Relaxed structures: Na3LiNb4O12

Biaxial strain was applied to Na3LiNb4O12 in the (001) plane. Positive strain is tensile. Indices refer to the conventional cell of the ordered crystal (C2). The atoms and the rest of the lattice relaxed, so that the only stress is the imposed one.

Na3LiNb4O12 (C2), relaxed in r2SCAN+D3(BJ)-ATM:
{"group": "C2", "cell": {"a": 5.532, "b": 9.005, "c": 10.7, "beta": 90.56}, "sites": [["Li", "2a", 0, 0.6158, 0], ["Na", "2a", 0, 0.2558, 0], ["Na", "2b", 0, 0.3746, 0.5], ["Na", "2b", 0, 0.748, 0.5], ["Nb", "4c", 0.2115, 0.9229, 0.2277], ["Nb", "4c", 0.2146, 0.5764, 0.259], ["O", "4c", 0.0094, 0.4607, 0.1346], ["O", "4c", 0.0184, 0.0645, 0.1464], ["O", "4c", 0.086, 0.5466, 0.6494], ["O", "4c", 0.0971, 0.9319, 0.657], ["O", "4c", 0.1405, 0.7491, 0.13], ["O", "4c", 0.2064, 0.2507, 0.6471]]}

Na3LiNb4O12 (C2), -1.5% biaxial strain in the (001) plane, relaxed in r2SCAN:
{"group": "C2", "cell": {"a": 5.472, "b": 8.884, "c": 10.817, "beta": 90.17}, "sites": [["Li", "2b", 0, 0.6141, 0.5], ["Na", "2a", 0, 0.3761, 0], ["Na", "2a", 0, 0.7481, 0], ["Na", "2b", 0, 0.2557, 0.5], ["Nb", "4c", 0.21, 0.9229, 0.7285], ["Nb", "4c", 0.2128, 0.5763, 0.7586], ["O", "4c", 0.0107, 0.4585, 0.6352], ["O", "4c", 0.0186, 0.0667, 0.6471], ["O", "4c", 0.0904, 0.5489, 0.1498], ["O", "4c", 0.1004, 0.9298, 0.1572], ["O", "4c", 0.1345, 0.7489, 0.6311], ["O", "4c", 0.2035, 0.2511, 0.1478]]}

Na3LiNb4O12 (C2), -1.5% biaxial strain in the (001) plane, relaxed in PBEsol:
{"group": "C2", "cell": {"a": 5.456, "b": 8.869, "c": 10.851, "beta": 90.65}, "sites": [["Li", "2a", 0, 0.613, 0], ["Na", "2a", 0, 0.2566, 0], ["Na", "2b", 0, 0.3769, 0.5], ["Na", "2b", 0, 0.7465, 0.5], ["Nb", "4c", 0.207, 0.9228, 0.2295], ["Nb", "4c", 0.2107, 0.5767, 0.2571], ["O", "4c", 0.0059, 0.4593, 0.1351], ["O", "4c", 0.013, 0.0658, 0.1466], ["O", "4c", 0.0913, 0.5483, 0.6504], ["O", "4c", 0.0999, 0.9306, 0.6577], ["O", "4c", 0.1319, 0.7489, 0.1313], ["O", "4c", 0.2057, 0.2511, 0.648]]}

Na3LiNb4O12 (C2), -0.75% biaxial strain in the (001) plane, relaxed in r2SCAN:
{"group": "C2", "cell": {"a": 5.513, "b": 8.952, "c": 10.792, "beta": 90.57}, "sites": [["Li", "2b", 0, 0.615, 0.5], ["Na", "2a", 0, 0.3751, 0], ["Na", "2a", 0, 0.7479, 0], ["Na", "2b", 0, 0.256, 0.5], ["Nb", "4c", 0.2102, 0.923, 0.7282], ["Nb", "4c", 0.2133, 0.5763, 0.7587], ["O", "4c", 0.0082, 0.4603, 0.6351], ["O", "4c", 0.017, 0.0653, 0.647], ["O", "4c", 0.0874, 0.5471, 0.1498], ["O", "4c", 0.0984, 0.9311, 0.1575], ["O", "4c", 0.1377, 0.7491, 0.6308], ["O", "4c", 0.2062, 0.2508, 0.1476]]}

Na3LiNb4O12 (C2), -0.75% biaxial strain in the (001) plane, relaxed in PBEsol:
{"group": "C2", "cell": {"a": 5.497, "b": 8.936, "c": 10.828, "beta": 91.05}, "sites": [["Li", "2a", 0, 0.614, 0], ["Na", "2a", 0, 0.257, 0], ["Na", "2b", 0, 0.3757, 0.5], ["Na", "2b", 0, 0.7462, 0.5], ["Nb", "4c", 0.2071, 0.9229, 0.2292], ["Nb", "4c", 0.2111, 0.5767, 0.2571], ["O", "4c", 0.0033, 0.4613, 0.1349], ["O", "4c", 0.0113, 0.0643, 0.1465], ["O", "4c", 0.0884, 0.5463, 0.6505], ["O", "4c", 0.0979, 0.932, 0.658], ["O", "4c", 0.1354, 0.7491, 0.131], ["O", "4c", 0.2087, 0.2509, 0.6478]]}

Na3LiNb4O12 (C2), +0.75% biaxial strain in the (001) plane, relaxed in r2SCAN:
{"group": "C2", "cell": {"a": 5.596, "b": 9.087, "c": 10.744, "beta": 91.18}, "sites": [["Li", "2a", 0, 0.6172, 0], ["Na", "2a", 0, 0.2565, 0], ["Na", "2b", 0, 0.3729, 0.5], ["Na", "2b", 0, 0.7475, 0.5], ["Nb", "4c", 0.2116, 0.9232, 0.2274], ["Nb", "4c", 0.2148, 0.5763, 0.2589], ["O", "4c", 0.0049, 0.4637, 0.1347], ["O", "4c", 0.016, 0.0627, 0.1471], ["O", "4c", 0.0814, 0.5435, 0.6499], ["O", "4c", 0.0947, 0.9337, 0.658], ["O", "4c", 0.145, 0.7497, 0.1302], ["O", "4c", 0.2109, 0.2501, 0.6472]]}

Na3LiNb4O12 (C2), +0.75% biaxial strain in the (001) plane, relaxed in PBEsol:
{"group": "C2", "cell": {"a": 5.581, "b": 9.071, "c": 10.783, "beta": 91.62}, "sites": [["Li", "2b", 0, 0.6165, 0.5], ["Na", "2a", 0, 0.3732, 0], ["Na", "2a", 0, 0.7454, 0], ["Na", "2b", 0, 0.2577, 0.5], ["Nb", "4c", 0.2092, 0.9231, 0.7285], ["Nb", "4c", 0.2134, 0.5767, 0.7572], ["O", "4c", 0.0008, 0.465, 0.6345], ["O", "4c", 0.011, 0.0617, 0.6466], ["O", "4c", 0.0817, 0.5424, 0.1506], ["O", "4c", 0.0933, 0.9348, 0.1587], ["O", "4c", 0.1441, 0.7496, 0.6303], ["O", "4c", 0.2135, 0.2502, 0.1475]]}

Na3LiNb4O12 (C2), +1.5% biaxial strain in the (001) plane, relaxed in r2SCAN:
{"group": "C2", "cell": {"a": 5.638, "b": 9.155, "c": 10.721, "beta": 91.43}, "sites": [["Li", "2a", 0, 0.6182, 0], ["Na", "2a", 0, 0.2566, 0], ["Na", "2b", 0, 0.3718, 0.5], ["Na", "2b", 0, 0.7476, 0.5], ["Nb", "4c", 0.2123, 0.9232, 0.2269], ["Nb", "4c", 0.2153, 0.5763, 0.2593], ["O", "4c", 0.0033, 0.4653, 0.1345], ["O", "4c", 0.0157, 0.0614, 0.1472], ["O", "4c", 0.0788, 0.5419, 0.6499], ["O", "4c", 0.0934, 0.935, 0.6582], ["O", "4c", 0.1483, 0.75, 0.1299], ["O", "4c", 0.2132, 0.2498, 0.6471]]}

Na3LiNb4O12 (C2), +1.5% biaxial strain in the (001) plane, relaxed in PBEsol:
{"group": "C2", "cell": {"a": 5.622, "b": 9.139, "c": 10.761, "beta": 91.86}, "sites": [["Li", "2a", 0, 0.6178, 0], ["Na", "2a", 0, 0.2579, 0], ["Na", "2b", 0, 0.3719, 0.5], ["Na", "2b", 0, 0.7451, 0.5], ["Nb", "4c", 0.2101, 0.9232, 0.2281], ["Nb", "4c", 0.2142, 0.5767, 0.2573], ["O", "4c", 0.0005, 0.4668, 0.8657], ["O", "4c", 0.0109, 0.0606, 0.1467], ["O", "4c", 0.0787, 0.5405, 0.6506], ["O", "4c", 0.0915, 0.9361, 0.659], ["O", "4c", 0.1479, 0.75, 0.13], ["O", "4c", 0.2159, 0.2499, 0.6474]]}

Na3LiNb4O12 (C2), +1.5% biaxial strain in the (001) plane, relaxed in r2SCAN+D3(BJ)-ATM:
{"group": "C2", "cell": {"a": 5.617, "b": 9.137, "c": 10.652, "beta": 91.14}, "sites": [["Li", "2b", 0, 0.6183, 0.5], ["Na", "2a", 0, 0.372, 0], ["Na", "2a", 0, 0.7478, 0], ["Na", "2b", 0, 0.2562, 0.5], ["Nb", "4c", 0.2125, 0.9231, 0.727], ["Nb", "4c", 0.2156, 0.5763, 0.7594], ["O", "4c", 0.0054, 0.4642, 0.6342], ["O", "4c", 0.0171, 0.062, 0.6466], ["O", "4c", 0.0804, 0.5431, 0.1493], ["O", "4c", 0.0944, 0.9343, 0.1575], ["O", "4c", 0.1474, 0.7499, 0.6294], ["O", "4c", 0.2113, 0.2499, 0.1467]]}

Na3LiNb4O12 (C2), +1.5% biaxial strain in the (001) plane, other dimensions held, relaxed in r2SCAN:
{"group": "C2", "cell": {"a": 5.638, "b": 9.155, "c": 10.767, "beta": 90.93}, "sites": [["Li", "2a", 0, 0.6187, 0], ["Na", "2a", 0, 0.2565, 0], ["Na", "2b", 0, 0.3713, 0.5], ["Na", "2b", 0, 0.7474, 0.5], ["Nb", "4c", 0.2138, 0.9233, 0.2272], ["Nb", "4c", 0.2164, 0.5763, 0.2589], ["O", "4c", 0.006, 0.4656, 0.1347], ["O", "4c", 0.0188, 0.0617, 0.1475], ["O", "4c", 0.0785, 0.5413, 0.6501], ["O", "4c", 0.0935, 0.935, 0.6587], ["O", "4c", 0.1506, 0.7502, 0.1303], ["O", "4c", 0.2132, 0.2496, 0.6476]]}

Na3LiNb4O12 (C2), +1.5% biaxial strain in the (001) plane, other dimensions held, relaxed in PBEsol:
{"group": "C2", "cell": {"a": 5.622, "b": 9.139, "c": 10.805, "beta": 91.37}, "sites": [["Li", "2b", 0, 0.6183, 0.5], ["Na", "2a", 0, 0.3715, 0], ["Na", "2a", 0, 0.7447, 0], ["Na", "2b", 0, 0.258, 0.5], ["Nb", "4c", 0.2119, 0.9232, 0.7284], ["Nb", "4c", 0.2156, 0.5767, 0.7569], ["O", "4c", 0.0024, 0.4672, 0.6345], ["O", "4c", 0.0144, 0.0608, 0.6471], ["O", "4c", 0.0781, 0.5399, 0.1508], ["O", "4c", 0.0912, 0.9361, 0.1595], ["O", "4c", 0.1506, 0.7502, 0.6304], ["O", "4c", 0.2157, 0.2497, 0.1479]]}
